Relaxed structures: BaPbZr2O6

The crystal structure of BaPbZr2O6 was changed from Amm2 to Cmmm, P4/mmm or Cm. The composition was held, and the atoms and the lattice relaxed within each structure's symmetry.

BaPbZr2O6 (P4/mmm), unstable to distortion according to a learned potential, relaxed in LDA (Quantum ESPRESSO):
{"group": "P4/mmm", "cell": {"a": 4.132, "c": 8.259}, "sites": [["Ba", "1c", 0.5, 0.5, 0], ["O", "1a", 0, 0, 0], ["O", "1b", 0, 0, 0.5], ["O", "4i", 0, 0.5, 0.2511], ["Pb", "1d", 0.5, 0.5, 0.5], ["Zr", "2g", 0, 0, 0.2524]]}
